Relaxed structures: Sb2S3

Sheets with different numbers of (0001) layers were taken from layered Sb2S3, stacked as in the bulk. Each sheet stands free in vacuum, and its atoms and in-plane lattice relaxed.

A sheet of Sb2S3 (R-3m), 1 layer, relaxed in PBE+D3(BJ) (Quantum ESPRESSO):
5
Lattice="3.873 0 0 -1.9365 3.3542 0 0 0 19.4711" pbc="T T F"
S 1.937 1.118 6.477
Sb 0 2.236 7.927
S 0 0 9.736
Sb 1.937 1.118 11.544
S 0 2.236 12.994

A sheet of Sb2S3 (R-3m), 2 layers, relaxed in PBE+D3(BJ) (Quantum ESPRESSO):
10
Lattice="3.8786 0 0 -1.9393 3.3589 0 0 0 28.5301" pbc="T T F"
S 1.939 1.12 6.474
Sb 0 2.239 7.919
S 0 0 9.725
Sb 1.939 1.12 11.523
S 0 2.239 12.972
S 0 0 15.558
Sb 1.939 1.12 17.007
S 0 2.239 18.805
Sb 0 0 20.611
S 1.939 1.12 22.056

A sheet of Sb2S3 (R-3m), 3 layers, relaxed in PBE+D3(BJ) (Quantum ESPRESSO):
15
Lattice="3.88 0 0 -1.94 3.3602 0 0 0 37.5891" pbc="T T F"
S 1.94 1.12 6.469
Sb 0 2.24 7.913
S 0 0 9.719
Sb 1.94 1.12 11.515
S 0 2.24 12.964
S 0 0 15.551
Sb 1.94 1.12 16.996
S 0 2.24 18.795
Sb 0 0 20.593
S 1.94 1.12 22.038
S 0 2.24 24.625
Sb 0 0 26.074
S 1.94 1.12 27.87
Sb 0 2.24 29.676
S 0 0 31.12
